Relaxed structures: In6GaN7

In In6GaN7, one In atom in 12 was replaced by Ti, Y or Hg. All runs used one cell of 28 atoms, in which the atoms and the lattice relaxed.

In6GaN7 (R-3), relaxed in PBEsol:
{"group": "R-3", "cell": {"a": 8.593, "c": 7.964}, "sites": [["Ga", "3b", 0, 0, 0.5], ["In", "18f", 0.0485, 0.8096, 0.1691], ["N", "3a", 0, 0, 0], ["N", "18f", 0.0498, 0.8198, 0.6585]]}

In6GaN7 (R-3), relaxed in HSE06:
{"group": "R-3", "cell": {"a": 8.576, "c": 7.947}, "sites": [["Ga", "3b", 0, 0, 0.5], ["In", "18f", 0.0488, 0.8098, 0.1693], ["N", "3a", 0, 0, 0], ["N", "18f", 0.0495, 0.8192, 0.6589]]}

In6GaN7 (R-3), relaxed in HISS:
{"group": "R-3", "cell": {"a": 8.513, "c": 7.889}, "sites": [["Ga", "3b", 0, 0, 0.5], ["In", "18f", 0.0489, 0.8099, 0.1693], ["N", "3a", 0, 0, 0], ["N", "18f", 0.0494, 0.8189, 0.6591]]}

Ti substituting for In in In6GaN7 (R-3), 1 in 12, relaxed in r2SCAN:
28
Lattice="0.01 -4.938 -5.2915 4.3397 -2.5381 5.3479 -4.2893 -2.4974 5.3262" pbc="T T T"
Ga 0.073 -4.936 -1.309
N -1.847 -5.41 -0.095
N 1.194 -6.322 -0.031
N 0.566 -3.261 -0.02
In 1.887 -4.618 1.343
In -1.219 -3.592 1.328
In 1.253 -1.421 1.337
In 2.502 -7.836 1.396
In -0.56 -6.806 1.368
In -3.678 -5.692 1.369
N -3.054 -3.826 2.649
N 2.547 -2.851 2.595
N 0.641 -8.331 2.666
N 0.013 -4.997 2.68
N -2.498 -7.109 2.759
N 3.157 -6.135 2.783
N -0.679 -1.738 2.787
In -1.165 -8.561 4.029
In 1.275 -6.419 4.048
In 3.76 -4.296 4.025
In 0.649 -3.233 4.038
Ti -2.233 -2.04 3.996
In -1.805 -5.332 4.052
N -1.387 -3.402 5.167
N 4.318 -2.543 5.348
N -0.524 -6.672 5.436
N 1.781 -4.665 5.436
Ga 0.188 -5.137 6.833

Ti substituting for In in In6GaN7 (R-3), 1 in 12, relaxed in PBEsol:
28
Lattice="0.0103 -4.9324 -5.2841 4.3273 -2.5292 5.3346 -4.2859 -2.4934 5.3178" pbc="T T T"
Ga 0.065 -4.927 -1.306
N -1.849 -5.407 -0.102
N 1.177 -6.308 -0.039
N 0.56 -3.256 -0.021
In 1.879 -4.611 1.338
In -1.223 -3.589 1.323
In 1.246 -1.419 1.334
In 2.494 -7.82 1.386
In -0.565 -6.804 1.366
In -3.671 -5.681 1.367
N 2.544 -2.842 2.583
N 0.644 -8.324 2.667
N -2.49 -7.096 2.749
N 0.01 -4.988 2.671
N -3.048 -3.812 2.651
N 3.154 -6.132 2.781
N -0.681 -1.736 2.782
In -1.169 -8.545 4.023
In 1.265 -6.407 4.034
In -1.808 -5.32 4.043
In 3.75 -4.282 4.013
In 0.643 -3.227 4.028
Ti -2.226 -2.027 3.981
N -1.394 -3.396 5.156
N 4.308 -2.533 5.335
N -0.528 -6.66 5.426
N 1.766 -4.653 5.425
Ga 0.171 -5.121 6.812

Ti substituting for In in In6GaN7 (R-3), 1 in 12, relaxed in HSE06:
28
Lattice="0.0122 -4.9168 -5.271 4.3285 -2.5346 5.3322 -4.2779 -2.4912 5.3115" pbc="T T T"
Ga 0.077 -4.918 -1.303
N -1.851 -5.394 -0.089
N 1.192 -6.299 -0.029
N 0.564 -3.243 -0.012
In 1.883 -4.602 1.34
In -1.214 -3.581 1.325
In 1.253 -1.416 1.332
In 2.497 -7.812 1.4
In -0.554 -6.781 1.367
In -3.666 -5.674 1.368
N -3.041 -3.808 2.649
N 2.538 -2.843 2.589
N 0.638 -8.297 2.661
N 0.014 -4.981 2.674
N -2.487 -7.085 2.754
N 3.156 -6.118 2.781
N -0.687 -1.736 2.786
In -1.158 -8.535 4.022
In 1.276 -6.401 4.038
In -1.795 -5.319 4.043
In 3.754 -4.287 4.014
In 0.652 -3.226 4.027
Ti -2.223 -2.045 3.985
N -1.385 -3.389 5.149
N 4.302 -2.542 5.334
N -0.522 -6.648 5.426
N 1.774 -4.654 5.421
Ga 0.188 -5.126 6.811

Y substituting for In in In6GaN7 (R-3), 1 in 12, relaxed in r2SCAN:
28
Lattice="-0.008 -5.008 -5.3509 4.3139 -2.4776 5.3327 -4.3212 -2.491 5.3323" pbc="T T T"
Ga 0.028 -4.941 -1.309
N 1.179 -6.327 -0.099
N 0.574 -3.269 -0.086
N 4.255 -7.476 0.01
N -1.758 -5.324 -0.041
In 2.461 -7.845 1.329
In -0.606 -6.775 1.31
In 1.846 -4.622 1.307
In -1.246 -3.575 1.298
In -3.726 -5.695 1.357
In 1.233 -1.422 1.371
N 0.554 -8.21 2.58
N -3.131 -3.914 2.584
N 2.555 -2.865 2.605
N -2.558 -7.132 2.722
N 3.104 -6.139 2.733
N 0.012 -4.992 2.665
N -0.546 -1.782 2.66
In -1.265 -8.552 3.96
In 1.232 -6.396 4.013
In -1.858 -5.366 4.001
In 3.693 -4.279 3.972
In 0.624 -3.194 4.011
Y -2.461 -2.131 3.973
N -0.594 -6.707 5.379
N 1.747 -4.602 5.388
N -1.202 -3.659 5.422
Ga -0.047 -4.975 6.609

Y substituting for In in In6GaN7 (R-3), 1 in 12, relaxed in PBEsol:
28
Lattice="-0.0062 -4.993 -5.3369 4.3074 -2.4771 5.3238 -4.3133 -2.4877 5.3237" pbc="T T T"
Ga 0.024 -4.933 -1.307
N 1.174 -6.31 -0.097
N 0.569 -3.262 -0.085
N 4.252 -7.458 0.013
N -1.754 -5.312 -0.041
In 2.459 -7.827 1.33
In -0.605 -6.763 1.314
In 1.845 -4.614 1.306
In -1.242 -3.567 1.299
In -3.715 -5.68 1.357
In 1.23 -1.422 1.368
N 0.557 -8.206 2.574
N -3.12 -3.905 2.584
N 2.558 -2.863 2.6
N -2.549 -7.118 2.72
N 3.104 -6.135 2.736
N 0.018 -4.985 2.663
N -0.544 -1.778 2.661
In -1.259 -8.532 3.961
In 1.232 -6.386 4.01
In -1.854 -5.353 3.996
In 3.689 -4.273 3.968
In 0.625 -3.19 4.005
Y -2.455 -2.13 3.968
N -0.592 -6.694 5.372
N 1.739 -4.594 5.384
N -1.204 -3.652 5.412
Ga -0.043 -4.959 6.606

Y substituting for In in In6GaN7 (R-3), 1 in 12, relaxed in HSE06:
28
Lattice="-0.0077 -4.9909 -5.3331 4.3003 -2.4702 5.3158 -4.3074 -2.4832 5.3155" pbc="T T T"
Ga 0.028 -4.926 -1.305
N 1.176 -6.308 -0.097
N 0.571 -3.26 -0.086
N 4.242 -7.454 0.01
N -1.755 -5.308 -0.039
In 2.455 -7.82 1.326
In -0.603 -6.753 1.307
In 1.84 -4.607 1.303
In -1.242 -3.564 1.294
In -3.713 -5.675 1.354
In 1.229 -1.417 1.368
N 0.552 -8.183 2.573
N -3.121 -3.9 2.576
N 2.545 -2.856 2.596
N -2.547 -7.107 2.711
N 3.093 -6.117 2.724
N 0.011 -4.974 2.657
N -0.544 -1.774 2.654
In -1.26 -8.524 3.949
In 1.229 -6.374 4.001
In -1.851 -5.349 3.989
In 3.683 -4.265 3.959
In 0.622 -3.184 3.999
Y -2.453 -2.124 3.962
N -0.593 -6.69 5.359
N 1.743 -4.588 5.371
N -1.199 -3.647 5.403
Ga -0.045 -4.958 6.591

Y substituting for In in In6GaN7 (R-3), 1 in 12, relaxed in HISS:
28
Lattice="-0.0098 -4.9596 -5.2979 4.2671 -2.4475 5.2756 -4.2756 -2.4637 5.2749" pbc="T T T"
Ga 0.03 -4.887 -1.297
N 1.164 -6.264 -0.101
N 0.568 -3.236 -0.087
N 4.202 -7.404 0.006
N -1.747 -5.27 -0.036
In 2.432 -7.767 1.314
In -0.6 -6.702 1.291
In -3.69 -5.638 1.34
In 1.823 -4.573 1.289
In -1.235 -3.538 1.282
In 1.222 -1.404 1.358
N 0.546 -8.11 2.553
N 0.01 -4.934 2.635
N -3.1 -3.874 2.553
N 2.525 -2.832 2.576
N -0.539 -1.761 2.629
N -2.527 -7.056 2.684
N 3.069 -6.069 2.699
In -1.254 -8.464 3.912
In 3.654 -4.231 3.927
Y -2.436 -2.107 3.932
In 1.218 -6.326 3.967
In -1.838 -5.31 3.954
In 0.615 -3.158 3.969
N -0.593 -6.643 5.315
N 1.728 -4.554 5.328
N -1.189 -3.621 5.362
Ga -0.048 -4.929 6.533

Hg substituting for In in In6GaN7 (R-3), 1 in 12, relaxed in r2SCAN:
28
Lattice="-0.0102 -4.9713 -5.3199 4.3787 -2.562 5.3997 -4.2658 -2.5087 5.3332" pbc="T T T"
Ga 0.123 -5.075 -1.235
N 0.619 -3.306 -0.062
N 1.232 -6.372 -0.04
N -1.666 -5.335 -0.047
N 0 -0.072 0.046
In -0.578 -6.769 1.341
In -1.212 -3.55 1.349
In -3.703 -5.707 1.367
In 1.901 -4.649 1.376
In 1.303 -1.446 1.373
In 2.527 -7.889 1.464
N -3.215 -3.768 2.485
N 0.573 -8.167 2.582
N -2.556 -7.083 2.748
N 3.044 -6.067 2.71
N -0.034 -4.953 2.704
N 2.493 -2.884 2.719
N -0.519 -1.68 2.735
In -1.137 -8.638 4.034
Hg -2.411 -2.163 4
In 1.327 -6.496 4.086
In -1.729 -5.449 4.109
In 3.763 -4.36 4.05
In 0.664 -3.255 4.073
N -0.484 -6.944 5.333
N 1.914 -4.698 5.45
N -1.019 -3.864 5.544
Ga 0.168 -4.925 6.78

Hg substituting for In in In6GaN7 (R-3), 1 in 12, relaxed in PBEsol:
28
Lattice="-0.0048 -4.9633 -5.3115 4.3684 -2.5573 5.3861 -4.2644 -2.503 5.3275" pbc="T T T"
Ga 0.12 -5.064 -1.236
N -1.655 -5.339 -0.058
N 0.618 -3.308 -0.06
N 1.241 -6.366 -0.04
N 0.013 -0.075 0.044
In -0.58 -6.756 1.335
In -3.696 -5.697 1.369
In 1.897 -4.64 1.372
In -1.21 -3.541 1.352
In 1.299 -1.445 1.368
In 2.522 -7.872 1.454
N -3.216 -3.75 2.49
N 0.567 -8.147 2.574
N 3.034 -6.051 2.703
N -0.041 -4.94 2.699
N 2.478 -2.876 2.716
N -0.528 -1.671 2.732
N -2.562 -7.063 2.75
In -1.136 -8.623 4.027
In 3.756 -4.353 4.042
Hg -2.411 -2.156 3.991
In 1.323 -6.484 4.075
In -1.73 -5.439 4.103
In 0.659 -3.248 4.064
N -0.479 -6.936 5.326
N 1.909 -4.695 5.44
N -1.02 -3.863 5.534
Ga 0.165 -4.921 6.764

Hg substituting for In in In6GaN7 (R-3), 1 in 12, relaxed in HSE06:
28
Lattice="-0.0073 -4.9464 -5.2927 4.3647 -2.5586 5.3784 -4.2535 -2.5029 5.3146" pbc="T T T"
Ga 0.12 -5.048 -1.228
N 0.617 -3.285 -0.058
N 1.231 -6.343 -0.035
N -1.669 -5.327 -0.039
N 0.012 -0.061 0.046
In -0.573 -6.747 1.342
In -1.205 -3.538 1.345
In -3.69 -5.69 1.37
In 1.897 -4.637 1.377
In 1.299 -1.445 1.367
In 2.517 -7.865 1.463
N -3.192 -3.756 2.484
N 0.57 -8.136 2.583
N 3.04 -6.058 2.707
N -0.03 -4.936 2.695
N 2.494 -2.878 2.704
N -0.53 -1.683 2.724
N -2.544 -7.061 2.75
In -1.135 -8.599 4.026
In 3.753 -4.348 4.038
Hg -2.408 -2.157 3.98
In 1.323 -6.475 4.075
In -1.721 -5.429 4.097
In 0.665 -3.248 4.059
N -0.479 -6.906 5.332
N 1.912 -4.681 5.424
N -1.021 -3.843 5.52
Ga 0.149 -4.926 6.755
